Relaxed structures: InAlN2

A uniaxial stress strained InAlN2 along [0001]. Positive strain is tensile. Indices refer to the conventional cell of the ordered crystal (R3m). The atoms and the rest of the lattice relaxed, so that the only stress is the imposed one.

InAlN2 (R3m), relaxed in revTPSS (VASP):
{"group": "R3m", "cell": {"a": 3.31, "c": 33.108}, "sites": [["Al", "3a", 0, 0, 0.0049], ["Al", "3a", 0, 0, 0.7463], ["In", "3a", 0, 0, 0.2552], ["In", "3a", 0, 0, 0.4963], ["N", "3a", 0, 0, 0.062], ["N", "3a", 0, 0, 0.3216], ["N", "3a", 0, 0, 0.5611], ["N", "3a", 0, 0, 0.8025]]}

InAlN2 (R3m), relaxed in PBE+D3 (CP2K):
{"group": "R3m", "cell": {"a": 3.321, "c": 33.101}, "sites": [["Al", "3a", 0, 0, 0.2537], ["Al", "3a", 0, 0, 0.995], ["In", "3a", 0, 0, 0.5038], ["In", "3a", 0, 0, 0.745], ["N", "3a", 0, 0, 0.1974], ["N", "3a", 0, 0, 0.4388], ["N", "3a", 0, 0, 0.6785], ["N", "3a", 0, 0, 0.9379]]}

InAlN2 (R3m), -1.6% uniaxial strain along [0001], relaxed in PBE (VASP):
{"group": "R3m", "cell": {"a": 3.345, "c": 32.604}, "sites": [["Al", "3a", 0, 0, 0.0046], ["Al", "3a", 0, 0, 0.7463], ["In", "3a", 0, 0, 0.2544], ["In", "3a", 0, 0, 0.4959], ["N", "3a", 0, 0, 0.0625], ["N", "3a", 0, 0, 0.3215], ["N", "3a", 0, 0, 0.5615], ["N", "3a", 0, 0, 0.8033]]}

InAlN2 (R3m), -1.6% uniaxial strain along [0001], relaxed in revTPSS (VASP):
{"group": "R3m", "cell": {"a": 3.324, "c": 32.578}, "sites": [["Al", "3a", 0, 0, 0.0047], ["Al", "3a", 0, 0, 0.7461], ["In", "3a", 0, 0, 0.2549], ["In", "3a", 0, 0, 0.496], ["N", "3a", 0, 0, 0.0623], ["N", "3a", 0, 0, 0.3218], ["N", "3a", 0, 0, 0.5614], ["N", "3a", 0, 0, 0.8028]]}

InAlN2 (R3m), -1.6% uniaxial strain along [0001], relaxed in PBE+D3 (CP2K):
{"group": "R3m", "cell": {"a": 3.334, "c": 32.571}, "sites": [["Al", "3a", 0, 0, 0.0048], ["Al", "3a", 0, 0, 0.7461], ["In", "3a", 0, 0, 0.2547], ["In", "3a", 0, 0, 0.4959], ["N", "3a", 0, 0, 0.0624], ["N", "3a", 0, 0, 0.3217], ["N", "3a", 0, 0, 0.5614], ["N", "3a", 0, 0, 0.8029]]}

InAlN2 (R3m), -0.8% uniaxial strain along [0001], relaxed in PBE (VASP):
{"group": "R3m", "cell": {"a": 3.338, "c": 32.869}, "sites": [["Al", "3a", 0, 0, 0.0048], ["Al", "3a", 0, 0, 0.7464], ["In", "3a", 0, 0, 0.2546], ["In", "3a", 0, 0, 0.4961], ["N", "3a", 0, 0, 0.0623], ["N", "3a", 0, 0, 0.3214], ["N", "3a", 0, 0, 0.5614], ["N", "3a", 0, 0, 0.8031]]}

InAlN2 (R3m), -0.8% uniaxial strain along [0001], relaxed in revTPSS (VASP):
{"group": "R3m", "cell": {"a": 3.317, "c": 32.843}, "sites": [["Al", "3a", 0, 0, 0.0048], ["Al", "3a", 0, 0, 0.7462], ["In", "3a", 0, 0, 0.2551], ["In", "3a", 0, 0, 0.4962], ["N", "3a", 0, 0, 0.0622], ["N", "3a", 0, 0, 0.3217], ["N", "3a", 0, 0, 0.5612], ["N", "3a", 0, 0, 0.8026]]}

InAlN2 (R3m), -0.8% uniaxial strain along [0001], relaxed in PBE+D3 (CP2K):
{"group": "R3m", "cell": {"a": 3.327, "c": 32.836}, "sites": [["Al", "3a", 0, 0, 0.0049], ["Al", "3a", 0, 0, 0.7462], ["In", "3a", 0, 0, 0.2549], ["In", "3a", 0, 0, 0.496], ["N", "3a", 0, 0, 0.0623], ["N", "3a", 0, 0, 0.3216], ["N", "3a", 0, 0, 0.5613], ["N", "3a", 0, 0, 0.8028]]}

InAlN2 (R3m), +0.8% uniaxial strain along [0001], relaxed in PBE (VASP):
{"group": "R3m", "cell": {"a": 3.326, "c": 33.399}, "sites": [["Al", "3a", 0, 0, 0.005], ["Al", "3a", 0, 0, 0.7466], ["In", "3a", 0, 0, 0.2548], ["In", "3a", 0, 0, 0.4963], ["N", "3a", 0, 0, 0.0621], ["N", "3a", 0, 0, 0.3212], ["N", "3a", 0, 0, 0.5611], ["N", "3a", 0, 0, 0.8028]]}

InAlN2 (R3m), +0.8% uniaxial strain along [0001], relaxed in revTPSS (VASP):
{"group": "R3m", "cell": {"a": 3.304, "c": 33.372}, "sites": [["Al", "3a", 0, 0, 0.0051], ["Al", "3a", 0, 0, 0.7464], ["In", "3a", 0, 0, 0.2554], ["In", "3a", 0, 0, 0.4965], ["N", "3a", 0, 0, 0.0619], ["N", "3a", 0, 0, 0.3215], ["N", "3a", 0, 0, 0.561], ["N", "3a", 0, 0, 0.8023]]}

InAlN2 (R3m), +0.8% uniaxial strain along [0001], relaxed in PBE+D3 (CP2K):
{"group": "R3m", "cell": {"a": 3.315, "c": 33.366}, "sites": [["Al", "3a", 0, 0, 0.2536], ["Al", "3a", 0, 0, 0.9949], ["In", "3a", 0, 0, 0.5037], ["In", "3a", 0, 0, 0.7448], ["N", "3a", 0, 0, 0.1975], ["N", "3a", 0, 0, 0.4389], ["N", "3a", 0, 0, 0.6786], ["N", "3a", 0, 0, 0.938]]}

InAlN2 (R3m), +1.6% uniaxial strain along [0001], relaxed in PBE (VASP):
{"group": "R3m", "cell": {"a": 3.321, "c": 33.664}, "sites": [["Al", "3a", 0, 0, 0.2533], ["Al", "3a", 0, 0, 0.9949], ["In", "3a", 0, 0, 0.5036], ["In", "3a", 0, 0, 0.745], ["N", "3a", 0, 0, 0.1973], ["N", "3a", 0, 0, 0.439], ["N", "3a", 0, 0, 0.6789], ["N", "3a", 0, 0, 0.938]]}

InAlN2 (R3m), +1.6% uniaxial strain along [0001], relaxed in revTPSS (VASP):
{"group": "R3m", "cell": {"a": 3.297, "c": 33.637}, "sites": [["Al", "3a", 0, 0, 0.0052], ["Al", "3a", 0, 0, 0.7465], ["In", "3a", 0, 0, 0.2555], ["In", "3a", 0, 0, 0.4966], ["N", "3a", 0, 0, 0.0618], ["N", "3a", 0, 0, 0.3214], ["N", "3a", 0, 0, 0.5609], ["N", "3a", 0, 0, 0.8022]]}

InAlN2 (R3m), +1.6% uniaxial strain along [0001], relaxed in PBE+D3 (CP2K):
{"group": "R3m", "cell": {"a": 3.309, "c": 33.631}, "sites": [["Al", "3a", 0, 0, 0.0052], ["Al", "3a", 0, 0, 0.7465], ["In", "3a", 0, 0, 0.2553], ["In", "3a", 0, 0, 0.4964], ["N", "3a", 0, 0, 0.0619], ["N", "3a", 0, 0, 0.3213], ["N", "3a", 0, 0, 0.561], ["N", "3a", 0, 0, 0.8023]]}

InAlN2 (R3m), +1.6% uniaxial strain along [0001], other dimensions held, relaxed in PBE (VASP):
{"group": "R3m", "cell": {"a": 3.332, "c": 33.664}, "sites": [["Al", "3a", 0, 0, 0.0051], ["Al", "3a", 0, 0, 0.7467], ["In", "3a", 0, 0, 0.2549], ["In", "3a", 0, 0, 0.4964], ["N", "3a", 0, 0, 0.062], ["N", "3a", 0, 0, 0.3211], ["N", "3a", 0, 0, 0.5611], ["N", "3a", 0, 0, 0.8028]]}

InAlN2 (R3m), +1.6% uniaxial strain along [0001], other dimensions held, relaxed in revTPSS (VASP):
{"group": "R3m", "cell": {"a": 3.31, "c": 33.637}, "sites": [["Al", "3a", 0, 0, 0.0051], ["Al", "3a", 0, 0, 0.7465], ["In", "3a", 0, 0, 0.2554], ["In", "3a", 0, 0, 0.4965], ["N", "3a", 0, 0, 0.0618], ["N", "3a", 0, 0, 0.3214], ["N", "3a", 0, 0, 0.5609], ["N", "3a", 0, 0, 0.8023]]}

InAlN2 (R3m), +1.6% uniaxial strain along [0001], other dimensions held, relaxed in PBE+D3 (CP2K):
{"group": "R3m", "cell": {"a": 3.321, "c": 33.631}, "sites": [["Al", "3a", 0, 0, 0.2535], ["Al", "3a", 0, 0, 0.9948], ["In", "3a", 0, 0, 0.5037], ["In", "3a", 0, 0, 0.7448], ["N", "3a", 0, 0, 0.1976], ["N", "3a", 0, 0, 0.439], ["N", "3a", 0, 0, 0.6786], ["N", "3a", 0, 0, 0.938]]}
